Relaxed structures: PbTe2

Films of PbTe2 with (001) faces were cut to different thicknesses. Each has the bulk's composition, and bare surfaces. The in-plane lattice was held at the bulk's, and all atoms relaxed.

PbTe2 (Pnnm), relaxed in r2SCAN (our DFT code):
{"group": "Pnnm", "cell": {"a": 6.22, "b": 7.925, "c": 4.814}, "sites": [["Pb", "2a", 0, 0, 0], ["Te", "4g", 0.1703, 0.3887, 0]]}

PbTe2 (Pnnm), relaxed in rev-vdW-DF2 (CP2K):
{"group": "Pnnm", "cell": {"a": 6.236, "b": 8.014, "c": 4.832}, "sites": [["Pb", "2a", 0, 0, 0], ["Te", "4g", 0.1723, 0.3856, 0]]}

The (001) surface of PbTe2 (Pnnm), 4.7 Å film, relaxed in r2SCAN (our DFT code):
6
Lattice="6.2196 0 0 0 7.9249 0 0 0 15.3632" pbc="T T F"
Pb 0 0 6.564
Te 1.081 3.105 6.729
Te 5.138 4.82 6.729
Te 4.191 0.857 8.634
Te 2.029 7.068 8.634
Pb 3.11 3.962 8.799

The (001) surface of PbTe2 (Pnnm), 4.7 Å film, relaxed in PBEsol (our DFT code):
6
Lattice="6.1351 0 0 0 7.8374 0 0 0 15.3632" pbc="T T F"
Pb 0 0 6.532
Te 1.071 3.05 6.777
Te 5.064 4.787 6.777
Te 4.139 0.869 8.587
Te 1.996 6.969 8.587
Pb 3.068 3.919 8.832

The (001) surface of PbTe2 (Pnnm), 4.7 Å film, relaxed in rev-vdW-DF2 (CP2K):
6
Lattice="6.2358 0 0 0 8.014 0 0 0 15.3632" pbc="T T F"
Pb 0 0 6.558
Te 1.124 3.15 6.651
Te 5.112 4.864 6.651
Te 4.242 0.857 8.713
Te 1.994 7.157 8.713
Pb 3.118 4.007 8.805

The (001) surface of PbTe2 (Pnnm), 7.1 Å film, relaxed in r2SCAN (our DFT code):
9
Lattice="6.2196 0 0 0 7.9249 0 0 0 17.7265" pbc="T T F"
Te 1.059 3.099 6.502
Te 5.161 4.826 6.502
Pb 0 0 6.708
Te 4.243 0.934 8.863
Pb 3.11 3.962 8.863
Te 1.977 6.991 8.863
Pb 0 0 11.019
Te 1.059 3.099 11.224
Te 5.161 4.826 11.224

The (001) surface of PbTe2 (Pnnm), 7.1 Å film, relaxed in PBEsol (our DFT code):
9
Lattice="6.1351 0 0 0 7.8374 0 0 0 17.7265" pbc="T T F"
Te 1.051 3.054 6.545
Te 5.084 4.784 6.545
Pb 0 0 6.735
Te 4.19 0.957 8.863
Pb 3.068 3.919 8.863
Te 1.946 6.881 8.863
Pb 0 0 10.992
Te 1.051 3.054 11.181
Te 5.084 4.784 11.181

The (001) surface of PbTe2 (Pnnm), 7.1 Å film, relaxed in rev-vdW-DF2 (CP2K):
9
Lattice="6.2358 0 0 0 8.014 0 0 0 17.7265" pbc="T T F"
Te 1.097 3.14 6.448
Te 5.139 4.874 6.448
Pb 0 0 6.66
Te 4.282 0.963 8.863
Pb 3.118 4.007 8.863
Te 1.954 7.051 8.863
Pb 0 0 11.066
Te 1.097 3.14 11.278
Te 5.139 4.874 11.278

The (001) surface of PbTe2 (Pnnm), 9.5 Å film, relaxed in r2SCAN (our DFT code):
12
Lattice="6.2196 0 0 0 7.9249 0 0 0 20.0897" pbc="T T F"
Pb 0 0 6.427
Te 1.047 3.071 6.666
Te 5.172 4.854 6.666
Te 4.183 0.879 8.508
Te 2.037 7.046 8.508
Pb 3.11 3.962 8.788
Pb 0 0 11.301
Te 1.073 3.084 11.581
Te 5.147 4.841 11.581
Te 4.157 0.891 13.423
Te 2.062 7.034 13.423
Pb 3.11 3.962 13.663

The (001) surface of PbTe2 (Pnnm), 9.5 Å film, relaxed in rev-vdW-DF2 (CP2K):
12
Lattice="6.2358 0 0 0 8.014 0 0 0 20.0897" pbc="T T F"
Pb 0 0 6.415
Te 1.078 3.102 6.612
Te 5.158 4.912 6.612
Te 4.222 0.903 8.562
Te 2.014 7.111 8.562
Pb 3.118 4.007 8.806
Pb 0 0 11.283
Te 1.104 3.104 11.528
Te 5.132 4.91 11.528
Te 4.196 0.905 13.478
Te 2.04 7.109 13.478
Pb 3.118 4.007 13.675

The (001) surface of PbTe2 (Pnnm), 11.8 Å film, relaxed in r2SCAN (our DFT code):
15
Lattice="6.2196 0 0 0 7.9249 0 0 0 22.4529" pbc="T T F"
Te 1.049 3.079 6.511
Te 5.17 4.846 6.511
Pb 0 0 6.601
Te 4.191 0.885 8.745
Pb 3.11 3.962 8.732
Te 2.029 7.04 8.745
Pb 0 0 11.226
Te 1.05 3.077 11.226
Te 5.169 4.848 11.226
Te 4.191 0.885 13.708
Pb 3.11 3.962 13.721
Te 2.029 7.04 13.708
Pb 0 0 15.852
Te 1.049 3.079 15.942
Te 5.17 4.846 15.942

The (001) surface of PbTe2 (Pnnm), 11.8 Å film, relaxed in PBEsol (our DFT code):
15
Lattice="6.1351 0 0 0 7.8374 0 0 0 22.4529" pbc="T T F"
Te 1.035 3.027 6.618
Te 5.1 4.81 6.618
Pb 0 0 6.659
Te 4.145 0.896 8.79
Pb 3.068 3.919 8.811
Te 1.99 6.942 8.79
Pb 0 0 11.226
Te 1.041 3.025 11.226
Te 5.094 4.813 11.226
Pb 3.068 3.919 13.642
Te 4.145 0.896 13.663
Te 1.99 6.942 13.663
Pb 0 0 15.794
Te 1.035 3.027 15.835
Te 5.1 4.81 15.835

The (001) surface of PbTe2 (Pnnm), 11.8 Å film, relaxed in rev-vdW-DF2 (CP2K):
15
Lattice="6.2358 0 0 0 8.014 0 0 0 22.4529" pbc="T T F"
Te 1.082 3.113 6.442
Te 5.154 4.901 6.442
Pb 0 0 6.563
Te 4.222 0.919 8.748
Pb 3.118 4.007 8.724
Te 2.014 7.095 8.748
Pb 0 0 11.226
Te 1.074 3.096 11.226
Te 5.162 4.918 11.226
Te 4.222 0.919 13.705
Pb 3.118 4.007 13.729
Te 2.014 7.095 13.705
Pb 0 0 15.89
Te 1.082 3.113 16.011
Te 5.154 4.901 16.011
